Monoclinic Cu3Ag3Sn2In2 from first principles

This crystal was built from Ag3SnSb (P21/m) by replacing 50% of the Ag by Cu in an ordered pattern, then replacing Sb by In.

r2SCAN: meta-GGA DFT, gave the structure
HSE06: hybrid DFT, relaxed for itself
PBEsol: plane-wave DFT, relaxed for itself
PET-OMat-S: machine-learned potential, relaxed for itself

Computing times, on virtual CPUs of a shared AMD EPYC server
Method | k-points | One run
r2SCAN | 6×7×4 | 3.3 min on 1 CPU
PBEsol | 6×7×4 | 1.8 min on 1 CPU
r2SCAN+SOC | 6×7×4 | 1.8 min on 4 CPUs
HSE06 | 6×7×4 | 83 s on 8 CPUs
PET-OMat-S | n/a | under 1 s on 1 CPU
One run is the wall time to compute the 10-atom cell from scratch, at fixed geometry with those k-points, plus any analysis of its bands, orbitals and charges, which differs between methods.

HSE06 tends to make a metal's bands too wide and its moments too large, so a GGA is often nearer to measurement. The density of states is a broadened average over interpolated bands, and can be 20% or more from the value at the Fermi level itself.

Property | Method and value
Formation energy (eV/atom) | r2SCAN gives 0.084, HSE06 gives 0.034, PBEsol gives 0.037, PET-OMat-S gives 0.042
Volume per atom (Å³) | r2SCAN gives 18.76, HSE06 gives 19.08, PBEsol gives 18.26, PET-OMat-S gives 19.32
Bulk modulus (GPa) | PET-OMat-S gives 70
Density of states at E_F (states/eV per atom) | r2SCAN gives 0.33, HSE06 gives 0.30, PBEsol gives 0.34

It has no band gap in r2SCAN. It has none in HSE06 either.

At 0 K, PET-OMat-S finds no imaginary vibration in a supercell of 40 atoms. In r2SCAN it is unstable against its elements.

data_Cu3Ag3Sn2In2
_symmetry_space_group_name_H-M 'Pm'
_symmetry_Int_Tables_number 6
_cell_length_a 5.533
_cell_length_b 4.199
_cell_length_c 8.24
_cell_angle_alpha 90
_cell_angle_beta 101.52
_cell_angle_gamma 90
loop_
_atom_site_label
_atom_site_fract_x
_atom_site_fract_y
_atom_site_fract_z
Cu1 0.0594 0.5 0.2239
Ag1 0.9592 0 0.7683
Ag2 0.1077 0.5 0.5667
Cu2 0.853 0 0.3963
Ag3 0.5912 0.5 0.2522
Cu3 0.4354 0 0.7682
Sn1 0.6345 0.5 0.6409
Sn2 0.3283 0 0.3778
In1 0.2561 0.5 0.9485
In2 0.7751 0 0.0573